Crystal record: HfZrInAl (P4mm)

This crystal was built from HfTiInAl (P4mm) by replacing Ti by Zr.

Method
Structure relaxed by r2SCAN in our DFT code. Relaxed separately: the hybrid HSE06 (our DFT code).

Computing times, on virtual CPUs of a shared AMD EPYC server
Method | k-points | One run
r2SCAN (our DFT code) | 12×12×4 | 54 s on 1 CPU
TM (VASP) | 12×12×4 | not given
MS2 (GPAW) | 12×12×4 | not given
HSE06 (our DFT code) | 10×10×3 | 63 s on 2 CPUs
HSEsol (our DFT code) | 10×10×3 | 62 s on 2 CPUs
One run is the wall time to compute the 4-atom cell from scratch, at fixed geometry with those k-points, plus any analysis of its bands, orbitals and charges, which differs between methods.

The plasma energy is the unscreened one, from the bands' slopes on the Fermi surface, which was sampled on a fine grid of its own, and not on the k-mesh. It is not the plasmon's energy, which is shifted by transitions between bands. Among metals that have been measured, Drude fits to optical data mostly come within 10% of such values for simple and noble metals. They are up to about 40% lower for transition metals and their compounds, and lower still for strongly correlated ones. The mean over directions is a root mean square, and can be far from the value in any one direction: here the values in the basal plane and along c differ by a factor of up to 1.9. Spin-orbit coupling can matter with Hf: in tests on metals with 5d elements, it lowered the plasma energy by 5% typically and 17% at most. The resistivity is only the part that phonons cause in a perfect, ordered crystal, by the Boltzmann equation with harmonic phonons and no thermal expansion. In tests, half of 74 compounds measured 1.1 to 2 times r2SCAN's value, or 1.2 to 2.1 times PBEsol's, in part from their defects. A quarter measured more, carbides often several times as much, and a few about a third less than was computed. Spin-orbit coupling is left out, and can matter with Hf: in tests with Ta, W, Re, Ir and Pt, leaving it out put the resistivity 4 to 36% low. The mean over directions is the inverse of the mean conductivity, and is near a polycrystal's value. HSE06 tends to make a metal's bands too wide and its moments too large, so a GGA is often nearer to measurement.

Properties
Method | Formation energy (eV/atom) | Volume per atom (Å³) | Resistivity from phonons at 300 K (mean over directions), in μΩ cm | Drude plasma energy (mean over directions), in eV
r2SCAN | −0.406 | 20.26 | 20.9 | 4.68
HSE06 | −0.399 | 20.28 | n/a | n/a

It has no band gap in r2SCAN, and the states at the Fermi level are mainly Zr d and Hf d. It has none in HSE06 or HSEsol either.

Stability
At 0 K, r2SCAN finds no imaginary vibration in a supercell of 128 atoms.

Structure
The crystal is tetragonal (P4mm). Its primitive cell in extended XYZ format, in Å:
4
Lattice="3.0541 0 0 0 3.0541 0 0 0 8.6875" pbc="T T T"
Al 1.527 1.527 1.961
Zr 0 0 3.991
In 1.527 1.527 6.347
Hf 0 0 8.67